Relaxed structures: Ga3PSb2

One point defect at a time was put into Ga3PSb2: P vacancy; Ga-on-Sb antisite (site 2 of 2); Ga interstitial. The perfect cell has 24 atoms. Its lattice was held, and the atoms relaxed.

A neutral P vacancy in Ga3PSb2 (P3m1), 24-atom cell, relaxed in PBEsol (VASP):
{"group": "P3m1", "cell": {"a": 8.336, "c": 10.227}, "sites": [["Ga", "1a", 0, 0, 0.119], ["Ga", "1b", "1/3", "2/3", 0.0207], ["Ga", "1c", "2/3", "1/3", 0.6774], ["Ga", "3d", 0.0116, 0.5058, 0.3275], ["Ga", "3d", 0.1628, 0.3257, 0.6624], ["Ga", "3d", 0.3377, 0.1688, 0.0428], ["P", "3d", 0.0004, 0.5002, 0.0953], ["Sb", "1b", "1/3", "2/3", 0.7542], ["Sb", "1c", "2/3", "1/3", 0.4185], ["Sb", "3d", 0.1415, 0.283, 0.403], ["Sb", "3d", 0.3283, 0.1642, 0.7778]]}

A neutral Ga-on-Sb antisite (site 2 of 2) in Ga3PSb2 (P3m1), 24-atom cell, relaxed in PBEsol (VASP):
{"group": "P3m1", "cell": {"a": 8.336, "c": 10.227}, "sites": [["Ga", "1a", 0, 0, 0.4148], ["Ga", "1a", 0, 0, 0.6506], ["Ga", "1b", "1/3", "2/3", 0.3184], ["Ga", "1c", "2/3", "1/3", 0.0193], ["Ga", "3d", 0.0024, 0.5012, 0.665], ["Ga", "3d", 0.167, 0.334, 0.019], ["Ga", "3d", 0.3119, 0.156, 0.315], ["P", "1b", "1/3", "2/3", 0.0866], ["P", "3d", 0.3332, 0.1666, 0.0845], ["Sb", "1c", "2/3", "1/3", 0.7589], ["Sb", "3d", 0.1642, 0.3284, 0.7594], ["Sb", "3d", 0.5023, 0.0047, 0.4076]]}

A neutral Ga interstitial in Ga3PSb2 (P3m1), 24-atom cell, relaxed in PBEsol (VASP):
{"group": "P3m1", "cell": {"a": 8.336, "c": 10.227}, "sites": [["Ga", "1a", 0, 0, 0.0266], ["Ga", "1b", "1/3", "2/3", 0.6519], ["Ga", "1b", "1/3", "2/3", 0.9275], ["Ga", "1c", "2/3", "1/3", 0.3234], ["Ga", "3d", 0.1655, 0.3311, 0.3091], ["Ga", "3d", 0.3259, 0.1629, 0.6639], ["Ga", "3d", 0.507, 0.0141, 0.0259], ["P", "1c", "2/3", "1/3", 0.0941], ["P", "3d", 0.1649, 0.3297, 0.0799], ["Sb", "1a", 0, 0, 0.7667], ["Sb", "1b", "1/3", "2/3", 0.3966], ["Sb", "3d", 0.3301, 0.165, 0.4076], ["Sb", "3d", 0.5022, 0.0045, 0.7581]]}
